Relaxed structures: In2Si2O7

Hydrostatic pressure was applied to In2Si2O7. The atoms and the lattice relaxed at each pressure.

In2Si2O7 (Fd-3m), at 5 GPa, relaxed in HSE06 (VASP):
{"group": "Fd-3m", "origin": 2, "cell": {"a": 9.36}, "sites": [["In", "16c", 0, 0, 0], ["O", "8a", 0.125, 0.125, 0.125], ["O", "48f", 0.0713, 0.375, 0.875], ["Si", "16d", 0, 0, 0.5]]}

In2Si2O7 (Fd-3m), at 5 GPa, relaxed in PBEsol (VASP):
{"group": "Fd-3m", "origin": 2, "cell": {"a": 9.394}, "sites": [["In", "16c", 0, 0, 0], ["O", "8a", 0.125, 0.125, 0.125], ["O", "48f", 0.0715, 0.375, 0.875], ["Si", "16d", 0, 0, 0.5]]}

In2Si2O7 (Fd-3m), at 5 GPa, relaxed in r2SCAN (VASP):
{"group": "Fd-3m", "origin": 2, "cell": {"a": 9.384}, "sites": [["In", "16d", 0, 0, 0.5], ["O", "8b", 0.125, 0.125, 0.625], ["O", "48f", 0.071, 0.375, 0.375], ["Si", "16c", 0, 0, 0]]}

In2Si2O7 (Fd-3m), at 10 GPa, relaxed in HSE06 (VASP):
{"group": "Fd-3m", "origin": 2, "cell": {"a": 9.308}, "sites": [["In", "16d", 0, 0, 0.5], ["O", "8b", 0.125, 0.125, 0.625], ["O", "48f", 0.0714, 0.375, 0.375], ["Si", "16c", 0, 0, 0]]}

In2Si2O7 (Fd-3m), at 10 GPa, relaxed in PBEsol (VASP):
{"group": "Fd-3m", "origin": 2, "cell": {"a": 9.338}, "sites": [["In", "16d", 0, 0, 0.5], ["O", "8b", 0.125, 0.125, 0.625], ["O", "48f", 0.0716, 0.375, 0.375], ["Si", "16c", 0, 0, 0]]}

In2Si2O7 (Fd-3m), at 10 GPa, relaxed in r2SCAN (VASP):
{"group": "Fd-3m", "origin": 2, "cell": {"a": 9.332}, "sites": [["In", "16d", 0, 0, 0.5], ["O", "8b", 0.125, 0.125, 0.625], ["O", "48f", 0.0711, 0.375, 0.375], ["Si", "16c", 0, 0, 0]]}

In2Si2O7 (Fd-3m), at 15 GPa, relaxed in HSE06 (VASP):
{"group": "Fd-3m", "origin": 2, "cell": {"a": 9.26}, "sites": [["In", "16d", 0, 0, 0.5], ["O", "8b", 0.125, 0.125, 0.625], ["O", "48f", 0.0714, 0.375, 0.375], ["Si", "16c", 0, 0, 0]]}

In2Si2O7 (Fd-3m), at 15 GPa, relaxed in PBEsol (VASP):
{"group": "Fd-3m", "origin": 2, "cell": {"a": 9.287}, "sites": [["In", "16d", 0, 0, 0.5], ["O", "8b", 0.125, 0.125, 0.625], ["O", "48f", 0.0717, 0.375, 0.375], ["Si", "16c", 0, 0, 0]]}

In2Si2O7 (Fd-3m), at 15 GPa, relaxed in r2SCAN (VASP):
{"group": "Fd-3m", "origin": 2, "cell": {"a": 9.282}, "sites": [["In", "16d", 0, 0, 0.5], ["O", "8b", 0.125, 0.125, 0.625], ["O", "48f", 0.0712, 0.375, 0.375], ["Si", "16c", 0, 0, 0]]}
